Orthorhombic Na2FeAlF7 from first principles

The starting structure is that of Na2NiGaF7 (Imma), with Ni replaced by Fe, and Ga replaced by Al.

VASP relaxed the atoms and the lattice in PBE+U, with PBE PAW potentials (F, Na_pv, Al, Fe_pv), a 520 eV cutoff, Gaussian smearing of 0.05 eV, U = 5.3 eV on Fe d and 4×4×4 k-points along the computed cell's own vectors. r2SCAN was run once at that geometry, with no U, from the same starting spins. The spins are collinear and spin–orbit coupling is left out, so no moment has an orbital part. An atom's moment is the part within a sphere round it, so the atoms' moments needn't add up to the cell's. In a test, such moments on V to Ni lay typically 0.2 to 0.4 μB from measured ordered moments. In a test, a search of spin orders like the one below ended with antiparallel spins for three in four known antiferromagnets, and with parallel ones for seven in eight ferromagnets.

Computing times, on virtual CPUs of a shared Intel Xeon server
Method | k-points | Work | Runs | Total CPU time
PBE+U (VASP) | 4×4×4 | 1 cell of 22 atoms, relaxed | 6 | 15 h
r2SCAN (VASP) | 4×4×4 | 1 cell of 22 atoms, fixed geometry | 1 | 2.1 h
A total includes any relaxation, mostly from another method's geometry, and further runs for band edges, spin states, other properties or references, whose cells and meshes can differ.

The PBE+U formation energy is against the pure elements, each relaxed by the same method but with no U on Fe. It includes the fitted corrections of Wang et al. (2021) that the Materials Project uses: −0.462 eV for each F and −2.256 eV for each Fe. In a test on known compounds, such values lay typically 0.05 eV per atom from measured enthalpies, and over 0.18 in one case of ten. It doesn't show whether the crystal is stable against other compounds.

Net spin moment of the 22-atom cell: PBE+U gives 0.00 μB, r2SCAN gives 0.00 μB
Formation energy: PBE+U gives −3.240 eV/atom
Volume: PBE+U gives 12.80 Å³ per atom

In PBE+U the state given has antiparallel spins that cancel, and a gap at the computed k-points. Its spins started with sizes of 5 μB on Fe. The crystal was first relaxed from a start with parallel spins, and one other pattern of signs was then tried at that geometry. That lay 5 meV per atom of Fe below the first state, so it was relaxed in its turn and is the one given. The first had parallel spins, with a net moment of 8.00 μB for this cell. So small a difference leaves the true order open. The relaxation kept the symmetry of the atoms and their starting spins. Any distortions of under 0.02 Å were then averaged out.

The crystal is orthorhombic (Imma). Its 22-atom cell in extended XYZ format, in Å:
22
Lattice="-3.5813 5.2163 3.7688 3.5813 -5.2163 3.7688 3.5813 5.2163 -3.7688" pbc="T T T"
F 3.581 -2.608 2.878
F 0 4.37 2.106
F 2.253 1.149 -0.474
F 1.328 1.149 4.243
F 0 0.847 2.106
F 1.328 -1.149 3.295
F 4.909 1.149 -0.474
F 2.253 6.365 0.474
F 0 7.824 0.891
F -1.328 4.068 4.243
F 3.581 0.847 1.663
F 1.328 4.068 4.243
F 2.253 4.068 -0.474
F 3.581 4.37 1.663
Na -1.791 2.608 1.884
Na 0 0 0
Na 1.791 2.608 1.884
Na 0 5.216 0
Al 3.581 0 0
Al 0 0 3.769
Fe 1.791 2.608 -1.884
Fe 1.791 -2.608 1.884

Spin moments in μB, in the same order of atoms:
PBE+U: 0.00 0.00 0.02 0.02 0.00 −0.02 −0.02 −0.02 0.00 −0.02 0.00 0.02 0.02 0.00 0.00 0.00 0.00 0.00 0.00 0.00 3.78 −3.78
r2SCAN: 0.00 0.00 0.02 0.02 0.00 −0.02 −0.02 −0.02 0.00 −0.02 0.00 0.02 0.02 0.00 0.00 0.00 0.00 0.00 0.00 0.00 3.70 −3.70